Relaxed structures: Li3Bi

A uniaxial stress strained Li3Bi along [11-20]. Positive strain is tensile. The atoms and the rest of the lattice relaxed, so that the only stress is the imposed one.

Li3Bi (P63/mmc), +0.8% uniaxial strain along [11-20], relaxed in PBEsol (VASP):
{"group": "Cmcm", "cell": {"a": 4.78, "b": 8.201, "c": 8.426}, "sites": [["Bi", "4c", 0, 0.3343, 0.75], ["Li", "4c", 0, 0.0003, 0.75], ["Li", "8f", 0, 0.3331, 0.0876]]}

Li3Bi (P63/mmc), +1.6% uniaxial strain along [11-20], relaxed in PBEsol (VASP):
{"group": "Cmcm", "cell": {"a": 4.818, "b": 8.188, "c": 8.426}, "sites": [["Bi", "4c", 0, 0.3353, 0.75], ["Li", "4c", 0, 0.0007, 0.75], ["Li", "8f", 0, 0.3329, 0.0874]]}

Li3Bi (P63/mmc), +2.4% uniaxial strain along [11-20], relaxed in PBEsol (VASP):
{"group": "Cmcm", "cell": {"a": 4.856, "b": 8.176, "c": 8.425}, "sites": [["Bi", "4c", 0, 0.3363, 0.75], ["Li", "4c", 0, 0.0011, 0.75], ["Li", "8f", 0, 0.3327, 0.0873]]}

Li3Bi (P63/mmc), +2.4% uniaxial strain along [11-20], other dimensions held, relaxed in PBEsol (VASP):
{"group": "Cmcm", "cell": {"a": 4.856, "b": 8.214, "c": 8.427}, "sites": [["Bi", "4c", 0, 0.3358, 0.75], ["Li", "4c", 0, 0.0009, 0.75], ["Li", "8f", 0, 0.333, 0.0873]]}
